Relaxed structures: FeCoPtNi

The amount of Cu in FeCoPtNi was varied, by putting it in place of one Co atom in cells of 32 and 16 atoms. In each cell the atoms and the lattice relaxed.

Cu substituting for Co in FeCoPtNi (Pmmm), 12.5% Cu, spin-polarized, relaxed in PBEsol (VASP):
{"group": "Fmmm", "cell": {"a": 7.358, "b": 14.373, "c": 14.468}, "sites": [["Co", "4b", 0, 0, 0.5], ["Co", "8c", 0, 0.25, 0.25], ["Co", "8h", 0, 0.2496, 0.5], ["Co", "8i", 0, 0, 0.2496], ["Cu", "4a", 0, 0, 0], ["Fe", "16m", 0, 0.1249, 0.3748], ["Fe", "16m", 0, 0.1274, 0.1262], ["Ni", "16j", 0.25, 0.25, 0.1253], ["Ni", "16n", 0.2476, 0, 0.3744], ["Pt", "16k", 0.25, 0.1251, 0.25], ["Pt", "16o", 0.2495, 0.1254, 0.5]]}

Cu substituting for Co in FeCoPtNi (Pmmm), 25% Cu, spin-polarized, relaxed in PBEsol (VASP):
{"group": "Immm", "cell": {"a": 7.203, "b": 7.26, "c": 7.339}, "sites": [["Co", "2a", 0, 0, 0], ["Co", "2b", 0, 0.5, 0.5], ["Co", "2d", 0, 0.5, 0], ["Cu", "2c", 0, 0, 0.5], ["Fe", "8n", 0.2446, 0.2475, 0], ["Ni", "8l", 0, 0.2505, 0.2486], ["Pt", "8m", 0.2492, 0.5, 0.2502]]}
